Relaxed structures: SrLa2SnO6

Films of SrLa2SnO6 with (001) faces were cut to different thicknesses. Each has the bulk's composition, and bare surfaces. Indices refer to the conventional cell of the ordered crystal (P21/c). The in-plane lattice was held at the bulk's, and all atoms relaxed.

SrLa2SnO6 (P21/c), relaxed in HSE06:
{"group": "P2_1/c", "cell": {"a": 9.312, "b": 5.624, "c": 5.993, "beta": 91.36}, "sites": [["La", "4e", 0.2311, 0.0405, 0.9478], ["O", "4e", 0.0563, 0.209, 0.2126], ["O", "4e", 0.204, 0.6201, 0.0448], ["O", "4e", 0.3799, 0.2044, 0.2069], ["Sn", "2c", 0, 0, 0.5], ["Sr", "2d", 0.5, 0, 0.5]]}

SrLa2SnO6 (P21/c), relaxed in PBEsol:
{"group": "P2_1/c", "cell": {"a": 9.127, "b": 5.648, "c": 5.991, "beta": 91.26}, "sites": [["La", "4e", 0.233, 0.0388, 0.9464], ["O", "4e", 0.0564, 0.207, 0.2105], ["O", "4e", 0.2095, 0.621, 0.0454], ["O", "4e", 0.381, 0.2051, 0.2072], ["Sn", "2c", 0, 0, 0.5], ["Sr", "2d", 0.5, 0, 0.5]]}

SrLa2SnO6 (P21/c), relaxed in r2SCAN+D3(BJ):
{"group": "P2_1/c", "cell": {"a": 9.1, "b": 5.659, "c": 6.007, "beta": 90.88}, "sites": [["La", "4e", 0.2336, 0.0361, 0.946], ["O", "4e", 0.0534, 0.2077, 0.2105], ["O", "4e", 0.2099, 0.616, 0.0411], ["O", "4e", 0.3835, 0.1975, 0.2016], ["Sn", "2c", 0, 0, 0.5], ["Sr", "2d", 0.5, 0, 0.5]]}

The (001) surface of SrLa2SnO6 (P21/c), 6.0 Å film, relaxed in HSE06:
20
Lattice="5.6243 0 0 0 9.3101 0 0 0 18.5158" pbc="T T F"
O 2.683 4.664 6.823
O 4.2 0.835 6.918
Sr 0.287 4.663 7.313
La 3.045 2.578 7.962
O 5.276 7.398 8.025
Sn 5.589 0.177 8.089
O 0.687 2.26 8.112
La 3.022 6.548 8.106
O 1.842 8.914 8.645
O 4.302 4.257 9.13
O 1.49 5.256 9.386
O 4.654 0.599 9.871
Sn 2.777 0.025 10.427
La 0.21 2.964 10.41
O 3.499 7.253 10.404
O 2.464 2.115 10.491
La 0.233 6.935 10.554
Sr 3.099 4.849 11.203
O 1.388 8.677 11.598
O 5.495 4.848 11.693

The (001) surface of SrLa2SnO6 (P21/c), 6.0 Å film, relaxed in PBEsol:
20
Lattice="5.6479 0 0 0 9.1272 0 0 0 18.5158" pbc="T T F"
O 2.666 4.547 6.825
O 4.195 0.807 6.913
Sr 0.294 4.598 7.287
La 3.059 2.534 7.995
O 5.319 7.183 8.02
Sn 5.618 0.168 8.074
O 0.687 2.235 8.092
La 3.059 6.376 8.141
O 1.857 8.705 8.648
O 4.309 4.278 9.108
O 1.485 5.048 9.408
O 4.681 0.621 9.867
Sn 2.794 0.03 10.442
La 0.235 2.95 10.375
O 3.511 7.091 10.424
O 2.496 2.142 10.496
La 0.235 6.791 10.52
Sr 3.118 4.728 11.229
O 1.371 8.519 11.603
O 5.49 4.779 11.691

The (001) surface of SrLa2SnO6 (P21/c), 6.0 Å film, relaxed in r2SCAN:
20
Lattice="5.6647 0 0 0 9.1918 0 0 0 18.5158" pbc="T T F"
O 2.692 4.596 6.804
O 4.212 0.787 6.906
Sr 0.283 4.633 7.285
La 3.067 2.539 7.965
O 5.343 7.261 8.009
Sn 5.64 0.169 8.068
O 0.681 2.227 8.084
La 3.053 6.451 8.117
O 1.856 8.796 8.664
O 4.329 4.265 9.116
O 1.496 5.127 9.4
O 4.688 0.595 9.852
Sn 2.807 0.031 10.448
La 0.221 2.941 10.398
O 3.513 7.165 10.432
O 2.511 2.131 10.507
La 0.235 6.853 10.551
Sr 3.116 4.758 11.231
O 1.38 8.604 11.61
O 5.524 4.795 11.711

The (001) surface of SrLa2SnO6 (P21/c), 6.0 Å film, relaxed in r2SCAN+D3(BJ):
20
Lattice="5.6586 0 0 0 9.1005 0 0 0 18.5158" pbc="T T F"
O 2.687 4.552 6.796
O 4.199 0.763 6.897
Sr 0.279 4.6 7.274
La 3.063 2.512 7.964
O 5.351 7.171 8
Sn 5.637 0.163 8.057
O 0.677 2.203 8.071
La 3.051 6.388 8.123
O 1.855 8.71 8.675
O 4.323 4.243 9.112
O 1.494 5.055 9.403
O 4.685 0.589 9.841
La 0.222 2.91 10.393
O 3.506 7.095 10.445
Sn 2.807 0.035 10.459
O 2.521 2.127 10.516
La 0.234 6.786 10.551
Sr 3.108 4.699 11.242
O 1.37 8.536 11.619
O 5.517 4.747 11.72

The (001) surface of SrLa2SnO6 (P21/c), 9.0 Å film, relaxed in HSE06:
30
Lattice="5.6243 0 0 0 9.3101 0 0 0 21.5105" pbc="T T F"
O 3.922 0.686 6.912
O 3.298 4.842 7.039
O 0.761 2.043 7.627
Sr 0.054 4.515 7.565
La 2.852 6.952 7.646
O 5.122 7.552 7.884
Sn 5.538 0.248 7.97
La 3.016 2.388 8.05
O 1.485 5.812 9.019
O 1.641 8.902 9.02
O 4.563 3.719 9.468
O 4.489 0.662 9.674
La 0.216 7.208 10.402
O 2.207 2.105 10.619
Sn 2.812 0.135 10.755
Sr 2.812 4.79 10.755
O 3.417 7.474 10.892
La 5.408 2.371 11.108
O 1.136 8.918 11.837
O 1.061 5.861 12.042
O 3.984 0.678 12.491
O 4.139 3.768 12.491
Sn 0.086 0.022 13.541
La 2.608 7.192 13.46
O 0.502 2.027 13.626
La 2.772 2.628 13.865
Sr 5.57 5.065 13.945
O 4.863 7.537 13.883
O 2.327 4.737 14.472
O 1.702 8.893 14.598

The (001) surface of SrLa2SnO6 (P21/c), 9.0 Å film, relaxed in PBEsol:
30
Lattice="5.6479 0 0 0 9.1272 0 0 0 21.5105" pbc="T T F"
O 3.898 0.626 6.933
O 3.281 4.689 7.062
O 0.753 2.039 7.625
Sr 0.04 4.475 7.559
La 2.858 6.836 7.685
O 5.142 7.321 7.898
Sn 5.554 0.231 7.964
La 3.02 2.389 8.052
O 1.495 5.68 9.033
O 1.646 8.698 9.012
O 4.595 3.696 9.47
O 4.524 0.643 9.692
La 0.195 7.034 10.414
O 2.229 2.115 10.621
Sn 2.824 0.132 10.755
Sr 2.824 4.696 10.755
O 3.419 7.277 10.89
La 5.453 2.357 11.096
O 1.124 8.748 11.818
O 1.053 5.696 12.04
O 4.002 0.693 12.499
O 4.153 3.712 12.478
Sn 0.094 0.033 13.547
La 2.628 7.002 13.459
O 0.506 2.07 13.613
La 2.79 2.555 13.825
O 4.895 7.353 13.885
Sr 5.608 4.916 13.951
O 2.367 4.702 14.448
O 1.75 8.766 14.577

The (001) surface of SrLa2SnO6 (P21/c), 9.0 Å film, relaxed in r2SCAN:
30
Lattice="5.6647 0 0 0 9.1918 0 0 0 21.5105" pbc="T T F"
O 3.912 0.623 6.926
O 3.277 4.746 7.022
Sr 0.043 4.517 7.523
O 0.736 2.037 7.612
La 2.863 6.899 7.667
O 5.181 7.398 7.866
Sn 5.568 0.231 7.96
La 3.021 2.395 8.025
O 1.499 5.727 9.023
O 1.644 8.795 9.019
O 4.611 3.726 9.453
O 4.526 0.633 9.678
La 0.2 7.084 10.424
O 2.247 2.114 10.632
Sn 2.832 0.133 10.755
Sr 2.832 4.729 10.755
O 3.418 7.345 10.879
La 5.465 2.374 11.086
O 1.139 8.825 11.833
O 1.054 5.732 12.057
O 4.021 0.663 12.491
O 4.165 3.731 12.488
La 2.644 7.063 13.486
Sn 0.097 0.035 13.55
O 0.484 2.06 13.645
La 2.801 2.559 13.844
O 4.928 7.421 13.899
Sr 5.621 4.941 13.988
O 2.388 4.712 14.489
O 1.753 8.835 14.584

The (001) surface of SrLa2SnO6 (P21/c), 9.0 Å film, relaxed in r2SCAN+D3(BJ):
30
Lattice="5.6586 0 0 0 9.1005 0 0 0 21.5105" pbc="T T F"
O 3.884 0.581 6.941
O 3.259 4.678 7.005
Sr 0.042 4.492 7.506
O 0.723 2.019 7.598
La 2.858 6.844 7.665
O 5.185 7.295 7.861
Sn 5.557 0.22 7.962
La 3.009 2.385 8.02
O 1.51 5.66 9.02
O 1.64 8.704 9.022
O 4.618 3.721 9.451
O 4.526 0.622 9.682
La 0.194 6.993 10.428
O 2.247 2.105 10.622
Sn 2.829 0.132 10.755
Sr 2.829 4.682 10.755
O 3.411 7.259 10.889
La 5.465 2.372 11.082
O 1.132 8.743 11.829
O 1.041 5.643 12.06
O 4.019 0.66 12.488
O 4.149 3.704 12.49
Sn 0.102 0.044 13.548
La 2.649 6.979 13.491
O 0.473 2.069 13.65
La 2.801 2.521 13.845
O 4.936 7.345 13.913
Sr 5.617 4.872 14.005
O 2.4 4.686 14.505
O 1.774 8.783 14.569

The (001) surface of SrLa2SnO6 (P21/c), 12.0 Å film, relaxed in HSE06:
40
Lattice="5.6243 0 0 0 9.3101 0 0 0 24.5052" pbc="T T F"
O 3.877 0.628 6.944
O 3.293 4.838 7.129
O 0.767 2.006 7.542
Sr 0.067 4.542 7.592
La 2.866 6.996 7.71
O 5.156 7.558 7.886
Sn 5.535 0.246 7.967
La 3.015 2.376 8.027
O 1.465 5.866 9.044
O 1.632 8.901 9.063
O 4.653 3.677 9.492
O 4.531 0.663 9.697
La 0.26 7.268 10.448
O 2.197 2.095 10.47
Sn 2.812 0.165 10.745
Sr 2.806 4.702 10.682
O 3.455 7.516 10.832
La 5.445 2.36 11.137
O 1.21 5.887 12.021
O 1.198 8.977 12.015
O 4.01 0.67 12.49
O 4.023 3.76 12.485
La 2.633 7.287 13.368
O 0.643 2.131 13.673
Sn 0 0.172 13.76
Sr 5.618 4.945 13.823
O 5.009 7.552 14.035
La 3.072 2.38 14.057
O 1.719 8.985 14.809
O 1.841 5.97 15.013
O 4.445 0.746 15.442
O 4.277 3.781 15.461
Sn 2.723 0.091 16.538
La 0.203 7.271 16.478
O 2.343 2.09 16.619
La 0.054 2.651 16.795
Sr 2.879 5.105 16.913
O 3.579 7.641 16.963
O 0.481 4.809 17.376
O 1.065 9.019 17.562

The (001) surface of SrLa2SnO6 (P21/c), 12.0 Å film, relaxed in PBEsol:
40
Lattice="5.6479 0 0 0 9.1272 0 0 0 24.5052" pbc="T T F"
O 3.847 0.565 6.974
O 3.29 4.702 7.168
O 0.759 2.012 7.522
Sr 0.06 4.498 7.595
La 2.885 6.897 7.759
O 5.19 7.342 7.894
Sn 5.554 0.242 7.956
La 3.018 2.376 8.038
O 1.472 5.744 9.063
O 1.638 8.719 9.056
O 4.69 3.633 9.502
O 4.577 0.643 9.72
O 2.209 2.106 10.463
La 0.25 7.111 10.454
Sn 2.829 0.168 10.742
Sr 2.837 4.632 10.682
O 3.46 7.315 10.793
La 5.488 2.339 11.143
O 1.224 5.756 12.025
O 1.202 8.806 12.01
O 4.026 0.652 12.495
O 4.048 3.701 12.48
La 2.664 7.119 13.362
O 0.636 2.143 13.712
Sn 0.005 0.163 13.763
Sr 0.014 4.826 13.823
O 5.033 7.352 14.042
La 3.073 2.346 14.051
O 1.753 8.815 14.785
O 1.866 5.825 15.003
O 4.462 0.739 15.449
O 4.296 3.714 15.442
Sn 2.73 0.088 16.549
La 0.194 7.081 16.468
O 2.366 2.116 16.612
La 0.061 2.56 16.746
Sr 2.884 4.959 16.91
O 3.583 7.446 16.983
O 0.466 4.756 17.337
O 1.023 8.893 17.531

The (001) surface of SrLa2SnO6 (P21/c), 12.0 Å film, relaxed in r2SCAN:
40
Lattice="5.6647 0 0 0 9.1918 0 0 0 24.5052" pbc="T T F"
O 3.866 0.568 6.958
O 3.287 4.752 7.121
O 0.745 2.009 7.508
Sr 0.065 4.542 7.549
La 2.886 6.961 7.72
Sn 5.57 0.241 7.949
O 5.22 7.419 7.853
La 3.022 2.381 8.007
O 1.48 5.799 9.038
O 1.637 8.813 9.058
O 4.718 3.673 9.481
O 4.576 0.64 9.697
O 2.235 2.109 10.473
La 0.252 7.16 10.457
Sn 2.839 0.171 10.744
Sr 2.848 4.669 10.663
O 3.46 7.388 10.793
La 5.506 2.36 11.124
O 1.222 5.784 12.022
O 1.213 8.883 12.017
O 4.046 0.641 12.489
O 4.054 3.74 12.483
La 2.674 7.164 13.381
O 0.627 2.136 13.712
Sn 0.007 0.162 13.761
Sr 0.016 4.855 13.842
La 3.084 2.365 14.049
O 5.068 7.415 14.032
O 1.743 8.885 14.809
O 1.886 5.852 15.024
O 4.469 0.712 15.447
O 4.312 3.725 15.467
La 0.19 7.143 16.499
Sn 2.737 0.091 16.556
O 2.388 2.106 16.652
La 0.053 2.563 16.785
Sr 2.897 4.983 16.956
O 3.578 7.516 16.997
O 0.455 4.773 17.384
O 1.034 8.956 17.547

The (001) surface of SrLa2SnO6 (P21/c), 12.0 Å film, relaxed in r2SCAN+D3(BJ):
40
Lattice="5.6586 0 0 0 9.1005 0 0 0 24.5052" pbc="T T F"
O 3.84 0.531 6.975
O 3.273 4.689 7.103
O 0.733 1.995 7.495
Sr 0.064 4.517 7.535
La 2.881 6.91 7.716
O 5.226 7.32 7.845
Sn 5.56 0.234 7.952
La 3.011 2.373 8.007
O 1.492 5.738 9.035
O 1.634 8.73 9.065
O 4.726 3.662 9.48
O 4.577 0.627 9.704
O 2.237 2.105 10.474
La 0.248 7.075 10.459
Sn 2.837 0.17 10.749
Sr 2.856 4.635 10.662
O 3.455 7.301 10.799
La 5.51 2.352 11.124
O 1.218 5.709 12.019
O 1.21 8.797 12.016
O 4.039 0.634 12.489
O 4.047 3.721 12.486
La 2.681 7.078 13.381
O 0.626 2.129 13.706
Sn 0.008 0.159 13.756
Sr 0.026 4.795 13.843
La 3.077 2.355 14.046
O 5.066 7.325 14.032
O 1.747 8.803 14.801
O 1.897 5.768 15.025
O 4.463 0.7 15.441
O 4.321 3.692 15.47
La 0.181 7.057 16.498
Sn 2.73 0.095 16.553
O 2.397 2.11 16.66
La 0.052 2.52 16.789
Sr 2.894 4.913 16.97
O 3.562 7.435 17.01
O 0.444 4.741 17.402
O 1.011 8.899 17.53
